Orthorhombic Sr2NiGe3 from first principles

The starting structure is that of LiSr2Ge3 (Pnnm), with Li replaced by Ni.

Method
VASP relaxed the atoms and the lattice in PBE, with PBE PAW potentials (Ni_pv, Ge_d, Sr_sv), a 520 eV cutoff, Gaussian smearing of 0.1 eV and 2×2×7 k-points along the computed cell's own vectors. The spins are collinear and spin–orbit coupling is left out, so no moment has an orbital part. An atom's moment is the part within a sphere round it, so the atoms' moments needn't add up to the cell's.

Computing times, on virtual CPUs of a shared server
Method | k-points | Work | Runs | Total CPU time
PBE (VASP) | 2×2×7 | 1 cell of 24 atoms, relaxed | 5 | 12 h
A total includes any relaxation, mostly from another method's geometry, and further runs for band edges, spin states, other properties or references, whose cells and meshes can differ.

The atoms moved far, or the cell changed much in shape, as it relaxed. So its bonds may not be those of the starting structure. The PBE formation energy is against the pure elements, each relaxed by the same method, and has no fitted corrections. In a test on known compounds, such values lay typically 0.05 eV per atom from measured enthalpies, and over 0.18 in one case of ten. It doesn't show whether the crystal is stable against other compounds.

Structure
The crystal is orthorhombic, Pnnm (No. 58), with a = 11.764 Å, b = 12.561 Å, c = 3.968 Å. These and the sites are of the conventional cell, and the computed one has 24 atoms.

Element | Site | Position | Spin moment in PBE (μB)
Ni | 4g | 0.2947, 0.5653, 0 | 0.00
Ge | 4g | 0.1126, 0.0105, 0 | 0.00
Ge | 4g | 0.2313, 0.1871, 0 | 0.00
Ge | 4g | 0.1075, 0.6281, 0 | 0.00
Sr | 4g | 0.6458, 0.0917, 0 | 0.00
Sr | 4g | 0.4592, 0.3328, 0 | 0.00

Results
Property | Method and value
Net spin moment of the 24-atom cell | PBE gives 0.00 μB
Formation energy | PBE gives −0.459 eV/atom
Volume | PBE gives 24.43 Å³ per atom

In PBE the state given has no atom with a moment of 0.1 μB or more, and no gap or one of under 0.1 eV. Its spins started with sizes of 1.5 μB on Ni. The crystal was first relaxed from a start with parallel spins, and two other patterns of signs were then tried at that geometry. Both ended with much the same moments as the first. An order that wasn't tried may lie lower. The relaxation kept the symmetry of the atoms and their starting spins. Any distortions of under 0.02 Å were then averaged out.